Crystal record: Ca3ZnN (Pm-3m)

The starting structure is a calculated one from the Alexandria database (agm002538576).

How was it computed?
We optimised the atoms and lattice with plane-wave r2SCAN in our DFT code, keeping the symmetry. For comparison we relaxed it with the hybrid HSE06 (our DFT code) and PBEsol (our DFT code).

Computing times, on virtual CPUs of a shared AMD EPYC server
Method | k-points | One run
r2SCAN (our DFT code) | 8×8×8 | 34 s on 1 CPU
r2SCAN (GPAW) | 8×8×8 | not given
PBEsol (our DFT code) | 8×8×8 | 18 s on 1 CPU
MGGAC (VASP) | 8×8×8 | not given
r2SCAN (our DFT code, second run) | 8×8×8 | 23 s on 1 CPU
HSE06 (our DFT code) | 7×7×7 | 59 s on 4 CPUs
HSE12s (our DFT code) | 7×7×7 | 44 s on 4 CPUs
RPA@r2SCAN (VASP) | n/a | not given
One run is the wall time to compute the 5-atom cell from scratch, at fixed geometry with those k-points, plus any analysis of its bands, orbitals and charges, which differs between methods. The RPA's time for a cell covers about twenty starts of its program, on the primitive cell and several k-meshes, which count as one run.

HSE06 tends to make a metal's bands too wide and its moments too large, so a GGA is often nearer to measurement. The density of states is a broadened average over interpolated bands, and can be 20% or more from the value at the Fermi level itself.

What does the calculation predict?
Property | Method and value
Formation energy (eV/atom) | r2SCAN gives −0.582, HSE06 gives −0.462, PBEsol gives −0.538
Volume per atom (Å³) | r2SCAN gives 23.08, HSE06 gives 23.42, PBEsol gives 22.47
Bulk modulus (GPa) | HSE06 gives 49, PBEsol gives 51
Density of states within 0.4 eV of E_F (states/eV per atom) | r2SCAN gives 0.59, HSE06 gives 0.48, PBEsol gives 0.65
Shear modulus (GPa) | HSE06 gives 35, PBEsol gives 35
Debye temperature from elasticity (K) | HSE06 gives 404, PBEsol gives 403

It has no band gap in r2SCAN. It has none in HSE06 or HSE12s either.

What is known of its stability?
At 0 K, PBEsol finds no imaginary vibration at the zone centre, though the machine-learned potential PET-MAD-S 1.6 finds it unstable, with imaginary vibration in a supercell of 40 atoms (down to 42i cm⁻¹). The RPA's numerical error is about 5 meV per atom in a crystal with a clear gap and 15 in one without, or at times three times that, so it doesn't resolve smaller differences. In RPA@r2SCAN (VASP), at the r2SCAN geometry, this crystal's formation energy from the elements is −0.503 eV/atom.

Where are the atoms?
The crystal is cubic (Pm-3m). Its primitive cell in JSON:
{"lattice_angstrom": [[4.8686, 0.0, 0.0], [0.0, 4.8686, 0.0], [0.0, 0.0, 4.8686]], "species": ["N", "Ca", "Ca", "Ca", "Zn"], "fractional": [[0.5, 0.5, 0.5], [0.0, 0.5, 0.5], [0.5, 0.0, 0.5], [0.5, 0.5, 0.0], [0.0, 0.0, 0.0]]}